Relaxed structures: MgGeP2

In MgGeP2, every Ge atom was replaced by Si, Sn or Pb. Each began in the structure of MgGeP2, and the atoms and the lattice relaxed within its symmetry.

MgGeP2 (I-42d), relaxed in GAM (VASP):
{"group": "I-42d", "cell": {"a": 5.75, "c": 10.753}, "sites": [["Ge", "4b", 0, 0, 0.5], ["Mg", "4a", 0, 0, 0], ["P", "8d", 0.2207, 0.75, 0.625]]}

MgGeP2 (I-42d), relaxed in vdW-DF-cx (SIESTA):
{"group": "I-42d", "cell": {"a": 5.827, "c": 10.717}, "sites": [["Ge", "4b", 0, 0, 0.5], ["Mg", "4a", 0, 0, 0], ["P", "8d", 0.2224, 0.75, 0.625]]}

MgSiP2 (I-42d), relaxed in vdW-DF-cx (SIESTA):
{"group": "I-42d", "cell": {"a": 5.797, "c": 10.146}, "sites": [["Mg", "4a", 0, 0, 0], ["P", "8d", 0.2085, 0.75, 0.625], ["Si", "4b", 0, 0, 0.5]]}

MgSnP2 (I-42d), relaxed in LDA (GPAW):
{"group": "I-42d", "cell": {"a": 5.831, "c": 11.36}, "sites": [["Mg", "4a", 0, 0, 0], ["P", "8d", 0.2475, 0.75, 0.625], ["Sn", "4b", 0, 0, 0.5]]}

MgSnP2 (I-42d), relaxed in GAM (VASP):
{"group": "I-42d", "cell": {"a": 5.907, "c": 11.541}, "sites": [["Mg", "4a", 0, 0, 0], ["P", "8d", 0.2453, 0.75, 0.625], ["Sn", "4b", 0, 0, 0.5]]}

MgSnP2 (I-42d), relaxed in vdW-DF-cx (SIESTA):
{"group": "I-42d", "cell": {"a": 5.944, "c": 11.609}, "sites": [["Mg", "4a", 0, 0, 0], ["P", "8d", 0.2486, 0.75, 0.625], ["Sn", "4b", 0, 0, 0.5]]}

MgPbP2 (I-42d), relaxed in r2SCAN (VASP):
{"group": "I-42d", "cell": {"a": 5.961, "c": 11.889}, "sites": [["Mg", "4a", 0, 0, 0], ["P", "8d", 0.2396, 0.75, 0.125], ["Pb", "4b", 0, 0, 0.5]]}

MgPbP2 (I-42d), relaxed in LDA (GPAW):
{"group": "I-42d", "cell": {"a": 5.889, "c": 11.739}, "sites": [["Mg", "4a", 0, 0, 0], ["P", "8d", 0.2395, 0.75, 0.125], ["Pb", "4b", 0, 0, 0.5]]}

MgPbP2 (I-42d), relaxed in vdW-DF-cx (SIESTA):
{"group": "I-42d", "cell": {"a": 6.005, "c": 12.011}, "sites": [["Mg", "4a", 0, 0, 0], ["P", "8d", 0.2377, 0.75, 0.125], ["Pb", "4b", 0, 0, 0.5]]}

MgPbP2 (I-42d), held on the lattice of MgGeP2, relaxed in r2SCAN (VASP):
{"group": "I-42d", "cell": {"a": 5.757, "c": 10.615}, "sites": [["Mg", "4a", 0, 0, 0], ["P", "8d", 0.2356, 0.75, 0.125], ["Pb", "4b", 0, 0, 0.5]]}

MgPbP2 (I-42d), held on the lattice of MgGeP2, relaxed in PBEsol (VASP):
{"group": "I-42d", "cell": {"a": 5.767, "c": 10.543}, "sites": [["Mg", "4a", 0, 0, 0], ["P", "8d", 0.2358, 0.75, 0.125], ["Pb", "4b", 0, 0, 0.5]]}

MgPbP2 (I-42d), held on the lattice of MgGeP2, relaxed in LDA (GPAW):
{"group": "I-42d", "cell": {"a": 5.717, "c": 10.511}, "sites": [["Mg", "4a", 0, 0, 0], ["P", "8d", 0.2351, 0.75, 0.125], ["Pb", "4b", 0, 0, 0.5]]}

MgPbP2 (I-42d), held on the lattice of MgGeP2, relaxed in GAM (VASP):
{"group": "I-42d", "cell": {"a": 5.751, "c": 10.753}, "sites": [["Mg", "4a", 0, 0, 0], ["P", "8d", 0.2361, 0.75, 0.125], ["Pb", "4b", 0, 0, 0.5]]}

MgPbP2 (I-42d), held on the lattice of MgGeP2, relaxed in vdW-DF-cx (SIESTA):
{"group": "I-42d", "cell": {"a": 5.827, "c": 10.718}, "sites": [["Mg", "4a", 0, 0, 0], ["P", "8d", 0.2342, 0.75, 0.125], ["Pb", "4b", 0, 0, 0.5]]}
